Relaxed structures: Ta3B4

In Ta3B4, a fraction x of the B atoms was replaced by Ga. Every composition used one cell of 7 atoms with 4 of these sites, and the atoms and the lattice relaxed.

Ta3B4 (Immm), relaxed in vdW-DF-cx (VASP):
{"group": "Immm", "cell": {"a": 3.135, "b": 3.285, "c": 14.012}, "sites": [["B", "4i", 0, 0, 0.4358], ["B", "4j", 0, 0.5, 0.1337], ["Ta", "2a", 0, 0, 0], ["Ta", "4j", 0, 0.5, 0.3145]]}

Ta3B4 (Immm), relaxed in GAM (VASP):
{"group": "Immm", "cell": {"a": 3.119, "b": 3.217, "c": 13.923}, "sites": [["B", "4i", 0, 0, 0.4357], ["B", "4j", 0, 0.5, 0.1343], ["Ta", "2a", 0, 0, 0], ["Ta", "4j", 0, 0.5, 0.3152]]}

Ta3B4 (Immm), relaxed in HSE12 (our DFT code):
{"group": "Immm", "cell": {"a": 3.129, "b": 3.28, "c": 13.963}, "sites": [["B", "4i", 0, 0, 0.4358], ["B", "4j", 0, 0.5, 0.1336], ["Ta", "2a", 0, 0, 0], ["Ta", "4j", 0, 0.5, 0.315]]}

Ta3GaB3 (Imm2), relaxed in PBEsol (our DFT code):
{"group": "Imm2", "cell": {"a": 3.098, "b": 3.244, "c": 16.764}, "sites": [["B", "2a", 0, 0, 0.4168], ["B", "2b", 0, 0.5, 0.1723], ["B", "2b", 0, 0.5, 0.8592], ["Ga", "2a", 0, 0, 0.5683], ["Ta", "2a", 0, 0, 0.9679], ["Ta", "2b", 0, 0.5, 0.3141], ["Ta", "2b", 0, 0.5, 0.7014]]}

Ta3GaB3 (Imm2), relaxed in GAM (VASP) (doubtful: it relaxed to a cell whose proportions differ from the given one's by over 8%):
{"group": "Imm2", "cell": {"a": 3.175, "b": 3.269, "c": 15.628}, "sites": [["B", "2a", 0, 0, 0.4234], ["B", "2b", 0, 0.5, 0.1624], ["B", "2b", 0, 0.5, 0.8602], ["Ga", "2a", 0, 0, 0.5654], ["Ta", "2a", 0, 0, 0.9759], ["Ta", "2b", 0, 0.5, 0.315], ["Ta", "2b", 0, 0.5, 0.6978]]}

Ta3Ga2B2 (Immm), relaxed in PBEsol (our DFT code):
{"group": "Immm", "cell": {"a": 3.446, "b": 3.528, "c": 14.928}, "sites": [["B", "4i", 0, 0, 0.443], ["Ga", "4j", 0, 0.5, 0.3618], ["Ta", "2a", 0, 0, 0], ["Ta", "4j", 0, 0.5, 0.1859]]}

Ta3Ga2B2 (Immm), relaxed in vdW-DF-cx (VASP):
{"group": "Immm", "cell": {"a": 3.454, "b": 3.537, "c": 14.962}, "sites": [["B", "4i", 0, 0, 0.443], ["Ga", "4j", 0, 0.5, 0.3617], ["Ta", "2a", 0, 0, 0], ["Ta", "4j", 0, 0.5, 0.1861]]}

Ta3Ga2B2 (Immm), relaxed in GAM (VASP):
{"group": "Immm", "cell": {"a": 3.394, "b": 3.56, "c": 15.042}, "sites": [["B", "4i", 0, 0, 0.4417], ["Ga", "4j", 0, 0.5, 0.3624], ["Ta", "2a", 0, 0, 0], ["Ta", "4j", 0, 0.5, 0.1855]]}

Ta3Ga2B2 (Immm), relaxed in r2SCAN+SOC (our DFT code):
{"group": "Immm", "cell": {"a": 3.469, "b": 3.542, "c": 14.943}, "sites": [["B", "4i", 0, 0, 0.4433], ["Ga", "4j", 0, 0.5, 0.3618], ["Ta", "2a", 0, 0, 0], ["Ta", "4j", 0, 0.5, 0.1856]]}

Ta3Ga2B2 (Immm), relaxed in HSE12 (our DFT code):
{"group": "Immm", "cell": {"a": 3.459, "b": 3.543, "c": 14.938}, "sites": [["B", "4i", 0, 0, 0.4431], ["Ga", "4j", 0, 0.5, 0.3616], ["Ta", "2a", 0, 0, 0], ["Ta", "4j", 0, 0.5, 0.1857]]}

Ta3Ga2B2 (Immm), relaxed in HSE06 (our DFT code):
{"group": "Immm", "cell": {"a": 3.464, "b": 3.546, "c": 14.955}, "sites": [["B", "4i", 0, 0, 0.4432], ["Ga", "4j", 0, 0.5, 0.3616], ["Ta", "2a", 0, 0, 0], ["Ta", "4j", 0, 0.5, 0.1857]]}

Ta3Ga3B (Imm2), unstable to distortion according to a learned potential, relaxed in PBEsol (our DFT code):
{"group": "Imm2", "cell": {"a": 3.405, "b": 3.713, "c": 15.971}, "sites": [["B", "2a", 0, 0, 0.4287], ["Ga", "2a", 0, 0, 0.5577], ["Ga", "2b", 0, 0.5, 0.3602], ["Ga", "2b", 0, 0.5, 0.6499], ["Ta", "2a", 0, 0, 0.99], ["Ta", "2b", 0, 0.5, 0.1978], ["Ta", "2b", 0, 0.5, 0.8157]]}

Ta3Ga3B (Imm2), unstable to distortion according to a learned potential, relaxed in GAM (VASP):
{"group": "Imm2", "cell": {"a": 3.327, "b": 3.794, "c": 16.212}, "sites": [["B", "2a", 0, 0, 0.4281], ["Ga", "2a", 0, 0, 0.5578], ["Ga", "2b", 0, 0.5, 0.3611], ["Ga", "2b", 0, 0.5, 0.6485], ["Ta", "2a", 0, 0, 0.9895], ["Ta", "2b", 0, 0.5, 0.1995], ["Ta", "2b", 0, 0.5, 0.8155]]}

Ta3Ga4 (Immm), relaxed in GAM (VASP):
{"group": "Immm", "cell": {"a": 2.844, "b": 4.466, "c": 17.929}, "sites": [["Ga", "4i", 0, 0, 0.431], ["Ga", "4j", 0, 0.5, 0.3564], ["Ta", "2a", 0, 0, 0], ["Ta", "4j", 0, 0.5, 0.2055]]}

Ta3Ga4 (Immm), relaxed in r2SCAN+SOC (our DFT code):
{"group": "Immm", "cell": {"a": 2.83, "b": 4.507, "c": 17.638}, "sites": [["Ga", "4i", 0, 0, 0.4314], ["Ga", "4j", 0, 0.5, 0.3565], ["Ta", "2a", 0, 0, 0], ["Ta", "4j", 0, 0.5, 0.2048]]}

Ta3Ga4 (Immm), relaxed in HSE12 (our DFT code):
{"group": "Immm", "cell": {"a": 2.817, "b": 4.552, "c": 17.625}, "sites": [["Ga", "4i", 0, 0, 0.4315], ["Ga", "4j", 0, 0.5, 0.3568], ["Ta", "2a", 0, 0, 0], ["Ta", "4j", 0, 0.5, 0.2052]]}

Ta3Ga4 (Immm), relaxed in HSE06 (our DFT code):
{"group": "Immm", "cell": {"a": 2.821, "b": 4.553, "c": 17.663}, "sites": [["Ga", "4i", 0, 0, 0.4315], ["Ga", "4j", 0, 0.5, 0.3567], ["Ta", "2a", 0, 0, 0], ["Ta", "4j", 0, 0.5, 0.2053]]}
